Crystal record: Cs2Au2I5Cl (I4mm)

Cs2Au2I5Cl was modelled from CsAuCl3 (I4/mmm) by replacing 83.3% of the Cl by I in an ordered pattern.

How was it computed?
The geometry is from PBEsol (GPAW, 550 eV cutoff) under symmetry constraints. Values from the machine-learned potential MACE-MPA-0 follow a separate relaxation.

Computing times, on virtual CPUs of a shared server
Method | k-points | One run
PBEsol (GPAW) | 5×5×5 | 4.8 min on 2 CPUs
r2SCAN (VASP) | 5×5×5 | not given
MACE-MPA-0 | n/a | under 1 s on 1 CPU
One run is the wall time to compute the 10-atom cell from scratch, at fixed geometry with those k-points, plus any analysis of its bands, orbitals and charges, which differs between methods.

Spin-orbit coupling is left out of the properties listed below, though the crystal holds I. The formation energy's elemental references include the I2 molecule. In PBEsol, the valence edge lies off the points of symmetry and was only roughly located, which at times puts the hole mass 10% or more off.

Where are the atoms?
The crystal is tetragonal (I4mm). Its primitive cell in POSCAR format:
Cs2Au2I5Cl
1.0
-4.07 4.07 5.7558
4.07 -4.07 5.7558
4.0814 4.0814 -5.7558
I Cl Cs Au
5 1 2 2
Direct
0.264 0.264 0.9955
0.7315 0.7315 0.9955
0.7858 0.7858 0.5716
0.7315 0.264 0.9955
0.264 0.7315 0.9955
0.2162 0.2162 0.4324
0.2471 0.7471 0.4943
0.7471 0.2471 0.4943
0.5002 0.5002 0.0004
0.0125 0.0125 0.0249

What does the calculation predict?
Band gap (eV): PBEsol gives 0.40
Formation energy (eV/atom): PBEsol gives −0.941, MACE-MPA-0 gives −0.922
Volume per atom (Å³): PBEsol gives 38.24, MACE-MPA-0 gives 43.93
Harmonic-mean electron mass (m_e): PBEsol gives 0.161
Harmonic-mean hole mass (m_e): PBEsol gives 0.15

In PBEsol the gap is nearly direct; the valence edge is mainly Au d and I p; the conduction edge is mainly I p and Au d. Local-orbital PBE in the program CP2K disagrees on the band gap, giving 0.71 eV.

What is known of its stability?
At 0 K, PBEsol finds a vibration that is very soft or unstable.